Relaxed structures: Au3GaTe4

Superlattices of Au3GaTe4 and Au3GaSe4 were built with (110) interfaces. Each has n planes of Te and then n of Se, and n was varied. Each stands free: its atoms and lattice relaxed, so the two kinds of layer share one in-plane lattice. The two pure crystals are given unstrained, in the same structure.

Au3GaTe4 (I-42m), relaxed in PBEsol:
{"group": "I-42m", "cell": {"a": 6.137, "c": 12.469}, "sites": [["Au", "2a", 0, 0, 0], ["Au", "4d", 0, 0.5, 0.25], ["Ga", "2b", 0, 0, 0.5], ["Te", "8i", 0.2482, 0.2482, 0.624]]}

Au3GaTe4 (I-42m), relaxed in r2SCAN+D4:
{"group": "I-42m", "cell": {"a": 6.153, "c": 12.5}, "sites": [["Au", "2a", 0, 0, 0], ["Au", "4d", 0, 0.5, 0.25], ["Ga", "2b", 0, 0, 0.5], ["Te", "8i", 0.2465, 0.2465, 0.6232]]}

Au3GaTe2Se2 (Fmm2), 1 + 1 superlattice, relaxed in PBEsol:
{"group": "Fmm2", "cell": {"a": 8.212, "b": 8.543, "c": 12.223}, "sites": [["Au", "4a", 0, 0, 0.0077], ["Au", "8b", 0.25, 0.25, 0.2395], ["Ga", "4a", 0, 0, 0.5088], ["Se", "8d", 0.2431, 0, 0.6241], ["Te", "8c", 0, 0.2486, 0.3782]]}

Au3GaTe2Se2 (Fmm2), 1 + 1 superlattice, relaxed in r2SCAN+D4:
{"group": "Fmm2", "cell": {"a": 8.241, "b": 8.578, "c": 12.24}, "sites": [["Au", "4a", 0, 0, 0.0077], ["Au", "8b", 0.25, 0.25, 0.2404], ["Ga", "4a", 0, 0, 0.5083], ["Se", "8d", 0.2402, 0, 0.6228], ["Te", "8c", 0, 0.2473, 0.3788]]}

Au3GaTe2Se2 (Cm), 2 + 2 superlattice, relaxed in PBEsol:
{"group": "Cm", "cell": {"a": 12.081, "b": 8.41, "c": 8.433, "beta": 90.1}, "sites": [["Au", "2a", 0.0091, 0.5, 0.4888], ["Au", "2a", 0.4899, 0.5, 0.0039], ["Au", "4b", 0.2405, 0.2477, 0.2413], ["Au", "4b", 0.2602, 0.2485, 0.764], ["Ga", "2a", 0.0073, 0, 0.484], ["Ga", "2a", 0.4943, 0, 0.0122], ["Se", "2a", 0.1204, 0, 0.2461], ["Se", "2a", 0.1235, 0.5, 0.2374], ["Se", "4b", 0.379, 0.2418, 0.0112], ["Te", "2a", 0.1225, 0, 0.751], ["Te", "2a", 0.1242, 0.5, 0.757], ["Te", "4b", 0.3747, 0.2519, 0.4933]]}

Au3GaSe4 (I-42m), relaxed in PBEsol:
{"group": "I-42m", "cell": {"a": 5.784, "c": 11.689}, "sites": [["Au", "2a", 0, 0, 0], ["Au", "4d", 0, 0.5, 0.25], ["Ga", "2b", 0, 0, 0.5], ["Se", "8i", 0.2432, 0.2432, 0.6216]]}

Au3GaSe4 (I-42m), relaxed in r2SCAN+D4:
{"group": "I-42m", "cell": {"a": 5.808, "c": 11.684}, "sites": [["Au", "2a", 0, 0, 0], ["Au", "4d", 0, 0.5, 0.25], ["Ga", "2b", 0, 0, 0.5], ["Se", "8i", 0.2407, 0.2407, 0.6203]]}
